Relaxed structures: YNbO4

Films of YNbO4 with (010) faces were cut to different thicknesses. Each has the bulk's composition, and bare surfaces. Indices refer to the conventional cell of the ordered crystal (P2/c). The in-plane lattice was held at the bulk's, and all atoms relaxed.

YNbO4 (P2/c), relaxed in r2SCAN+D3(BJ):
{"group": "P2/c", "cell": {"a": 5.094, "b": 5.404, "c": 5.298, "beta": 95.61}, "sites": [["Nb", "2e", 0, 0.2049, 0.75], ["O", "4g", 0.2366, 0.059, 0.5206], ["O", "4g", 0.2465, 0.4227, 0.9062], ["Y", "2f", 0.5, 0.259, 0.25]]}

The (010) surface of YNbO4 (P2/c), 5.4 Å film, relaxed in HSE06:
12
Lattice="5.2913 0.0051 0 -0.5369 5.0724 0 0 0 17.7664" pbc="T T F"
O 2.665 0.939 6.554
O 4.735 4.141 6.554
Nb 3.969 0.004 7.423
Y 1.054 2.537 7.56
O 4.817 1.33 8.438
O 2.583 3.75 8.438
O 2.171 1.327 9.329
O -0.062 3.747 9.329
Y 3.7 2.54 10.206
Nb 1.323 0.001 10.343
O 0.019 0.936 11.213
O 2.089 4.139 11.213

The (010) surface of YNbO4 (P2/c), 5.4 Å film, relaxed in r2SCAN:
12
Lattice="5.3111 0.019 0 -0.5255 5.0804 0 0 0 17.7664" pbc="T T F"
O 2.676 0.961 6.559
O 4.765 4.148 6.559
Nb 3.983 0.014 7.442
Y 1.065 2.545 7.546
O 4.854 1.343 8.451
O 2.587 3.766 8.451
O 2.199 1.333 9.315
O -0.069 3.757 9.315
Y 3.721 2.554 10.221
Nb 1.328 0.005 10.325
O 0.021 0.951 11.208
O 2.109 4.139 11.208

The (010) surface of YNbO4 (P2/c), 5.4 Å film, relaxed in r2SCAN+D3(BJ):
12
Lattice="5.2978 0.0204 0 -0.5229 5.0661 0 0 0 17.7664" pbc="T T F"
O 2.669 0.963 6.559
O 4.755 4.134 6.559
Nb 3.973 0.015 7.446
Y 1.063 2.538 7.539
O 4.847 1.339 8.455
O 2.577 3.758 8.455
O 2.198 1.329 9.312
O -0.072 3.747 9.312
Y 3.712 2.548 10.227
Nb 1.324 0.005 10.321
O 0.02 0.952 11.208
O 2.106 4.124 11.208

The (010) surface of YNbO4 (P2/c), 10.8 Å film, relaxed in HSE06:
24
Lattice="5.2913 0.0051 0 -0.5369 5.0724 0 0 0 23.162" pbc="T T F"
O 2.649 0.899 6.52
O 4.751 4.181 6.52
Nb 3.969 0.004 7.399
Y 1.054 2.537 7.534
O 4.754 1.394 8.391
O 2.646 3.686 8.391
O 2.078 1.199 9.299
O 0.031 3.876 9.299
Y 3.7 2.54 10.164
Nb 1.323 0.001 10.478
O -0.02 1.195 11.232
O 2.129 3.88 11.232
O 2.625 1.197 11.93
O 4.775 3.883 11.93
Nb 3.969 0.004 12.684
Y 1.054 2.537 12.998
O 4.724 1.201 13.863
O 2.676 3.879 13.863
O 2.108 1.391 14.771
O 0 3.684 14.771
Y 3.7 2.54 15.628
Nb 1.323 0.001 15.763
O 0.004 0.897 16.642
O 2.105 4.178 16.642

The (010) surface of YNbO4 (P2/c), 10.8 Å film, relaxed in r2SCAN:
24
Lattice="5.3111 0.019 0 -0.5255 5.0804 0 0 0 23.162" pbc="T T F"
O 2.661 0.919 6.526
O 4.78 4.19 6.526
Nb 3.983 0.014 7.42
Y 1.065 2.545 7.52
O 4.789 1.411 8.406
O 2.653 3.698 8.406
O 2.11 1.2 9.277
O 0.02 3.89 9.277
Y 3.721 2.554 10.17
Nb 1.328 0.005 10.458
O 0.002 1.208 11.236
O 2.128 3.882 11.236
O 2.658 1.217 11.926
O 4.783 3.892 11.926
Nb 3.983 0.014 12.704
Y 1.065 2.545 12.992
O 4.765 1.21 13.885
O 2.676 3.899 13.885
O 2.133 1.401 14.756
O -0.003 3.688 14.756
Y 3.721 2.554 15.642
Nb 1.328 0.005 15.742
O 0.005 0.909 16.636
O 2.125 4.18 16.636

The (010) surface of YNbO4 (P2/c), 10.8 Å film, relaxed in r2SCAN+D3(BJ):
24
Lattice="5.2978 0.0204 0 -0.5229 5.0661 0 0 0 23.162" pbc="T T F"
O 2.654 0.921 6.535
O 4.77 4.176 6.535
Nb 3.973 0.015 7.433
Y 1.063 2.538 7.524
O 4.781 1.407 8.419
O 2.643 3.689 8.419
O 2.109 1.197 9.277
O 0.017 3.88 9.277
Y 3.712 2.548 10.177
Nb 1.324 0.005 10.458
O 0.003 1.207 11.24
O 2.123 3.87 11.24
O 2.652 1.217 11.922
O 4.772 3.88 11.922
Nb 3.973 0.015 12.704
Y 1.063 2.538 12.985
O 4.758 1.207 13.885
O 2.666 3.89 13.885
O 2.132 1.397 14.743
O -0.006 3.679 14.743
Y 3.712 2.548 15.638
Nb 1.324 0.005 15.729
O 0.005 0.911 16.627
O 2.121 4.166 16.627

The (010) surface of YNbO4 (P2/c), 16.2 Å film, relaxed in HSE06:
36
Lattice="5.2913 0.0051 0 -0.5369 5.0724 0 0 0 28.5576" pbc="T T F"
O 2.647 0.9 6.499
O 4.753 4.18 6.499
Nb 3.969 0.004 7.374
Y 1.054 2.537 7.52
O 4.75 1.392 8.372
O 2.65 3.688 8.372
O 2.068 1.205 9.28
O 0.041 3.87 9.28
Y 3.7 2.54 10.142
Nb 1.323 0.001 10.463
O -0.03 1.193 11.217
O 2.139 3.882 11.217
O 2.608 1.19 11.901
O 4.792 3.89 11.901
Nb 3.969 0.004 12.655
Y 1.054 2.537 12.974
O 4.651 1.255 13.825
O 2.749 3.825 13.825
O 2.005 1.253 14.733
O 0.104 3.822 14.733
Y 3.7 2.54 15.584
Nb 1.323 0.001 15.902
O -0.037 1.187 16.656
O 2.146 3.888 16.656
O 2.616 1.196 17.34
O 4.784 3.884 17.34
Nb 3.969 0.004 18.095
Y 1.054 2.537 18.415
O 4.713 1.207 19.277
O 2.687 3.873 19.277
O 2.104 1.389 20.185
O 0.005 3.686 20.185
Y 3.7 2.54 21.038
Nb 1.323 0.001 21.183
O 0.002 0.897 22.058
O 2.107 4.178 22.058

The (010) surface of YNbO4 (P2/c), 16.2 Å film, relaxed in r2SCAN:
36
Lattice="5.3111 0.019 0 -0.5255 5.0804 0 0 0 28.5576" pbc="T T F"
O 2.659 0.92 6.506
O 4.782 4.189 6.506
Nb 3.983 0.014 7.397
Y 1.065 2.545 7.507
O 4.784 1.408 8.389
O 2.657 3.7 8.389
O 2.098 1.207 9.261
O 0.032 3.883 9.261
Y 3.721 2.554 10.151
Nb 1.328 0.005 10.445
O -0.006 1.207 11.225
O 2.136 3.883 11.225
O 2.642 1.209 11.896
O 4.799 3.9 11.896
Nb 3.983 0.014 12.676
Y 1.065 2.545 12.968
O 4.688 1.269 13.848
O 2.753 3.84 13.848
O 2.032 1.259 14.71
O 0.098 3.831 14.71
Y 3.721 2.554 15.589
Nb 1.328 0.005 15.882
O -0.013 1.2 16.662
O 2.143 3.89 16.662
O 2.649 1.216 17.333
O 4.792 3.892 17.333
Nb 3.983 0.014 18.112
Y 1.065 2.545 18.407
O 4.754 1.216 19.297
O 2.687 3.892 19.297
O 2.129 1.399 20.169
O 0.001 3.691 20.169
Y 3.721 2.554 21.05
Nb 1.328 0.005 21.16
O 0.004 0.91 22.051
O 2.126 4.18 22.051

The (010) surface of YNbO4 (P2/c), 16.2 Å film, relaxed in r2SCAN+D3(BJ):
36
Lattice="5.2978 0.0204 0 -0.5229 5.0661 0 0 0 28.5576" pbc="T T F"
O 2.652 0.921 6.527
O 4.771 4.175 6.527
Nb 3.973 0.015 7.422
Y 1.063 2.538 7.523
O 4.777 1.405 8.414
O 2.647 3.692 8.414
O 2.098 1.203 9.271
O 0.029 3.873 9.271
Y 3.712 2.548 10.168
Nb 1.324 0.005 10.456
O -0.005 1.206 11.239
O 2.131 3.871 11.239
O 2.639 1.209 11.902
O 4.785 3.888 11.902
Nb 3.973 0.015 12.686
Y 1.063 2.538 12.973
O 4.682 1.266 13.858
O 2.742 3.831 13.858
O 2.033 1.255 14.7
O 0.093 3.821 14.7
Y 3.712 2.548 15.585
Nb 1.324 0.005 15.871
O -0.01 1.199 16.656
O 2.136 3.877 16.656
O 2.644 1.216 17.318
O 4.779 3.881 17.318
Nb 3.973 0.015 18.101
Y 1.063 2.538 18.39
O 4.746 1.213 19.286
O 2.677 3.883 19.286
O 2.128 1.395 20.144
O -0.002 3.682 20.144
Y 3.712 2.548 21.035
Nb 1.324 0.005 21.135
O 0.003 0.911 22.031
O 2.123 4.165 22.031
